Crystal record: Mg4GeSi3N8 (P-4)

Mg4GeSi3N8 was modelled from Mg4SnSi3N8 (P-4; itself made from MgSiN2 by substitution) by replacing Sn by Ge.

Method
We optimised the atoms and lattice with plane-wave PBEsol in VASP, keeping the symmetry. We then ran the hybrid HSE06@PBE (GPAW) on the result. For comparison we relaxed it with the machine-learned potential PET-OMat-S+D3(BJ).

Computing times, on virtual CPUs of a shared server
Method | k-points | One run
PBEsol (VASP) | 5×5×3 | not given
GLLB-SC (GPAW) | 5×5×3 | 2.7 min on 2 CPUs
HSE06@PBE (GPAW) | 3×3×2 | 2.2 min on 4 CPUs
PET-OMat-S+D3(BJ) | n/a | under 1 s on 1 CPU
One run is the wall time to compute the 16-atom cell from scratch, at fixed geometry with those k-points, plus any analysis of its bands, orbitals and charges, which differs between methods.

Properties
Band gap (eV): PBEsol gives 3.42, HSE06@PBE gives 4.83
Formation energy (eV/atom): PBEsol gives −1.141, PET-OMat-S+D3(BJ) gives −1.177
Volume per atom (Å³): PBEsol gives 10.89, PET-OMat-S+D3(BJ) gives 10.84
Bulk modulus (GPa): PBEsol gives 174, PET-OMat-S+D3(BJ) gives 169

In PBEsol the gap is indirect; the valence edge is mainly N p. GLLB-SC in the program GPAW disagrees on the band gap, giving 6.30 eV.

Stability
At 0 K, PBEsol finds no imaginary vibration at the zone centre.

Structure
The crystal is tetragonal (P-4). Its primitive cell in fractional coordinates:
a, b, c = 4.63, 4.63, 8.123 Å; α, β, γ = 90°, 90°, 90°
N 0.8003 0.7415 0.1338
N 0.7415 0.1997 0.8662
N 0.6884 0.7517 0.6213
N 0.7517 0.3116 0.3787
N 0.3116 0.2483 0.6213
N 0.2483 0.6884 0.3787
N 0.1997 0.2585 0.1338
N 0.2585 0.8003 0.8662
Mg 0 0.5 0.7415
Mg 0.5 0.5 0
Mg 0.5 0 0.2585
Mg 0 0 0.5
Si 0 0.5 0.2556
Si 0.5 0.5 0.5
Si 0.5 0 0.7444
Ge 0 0 0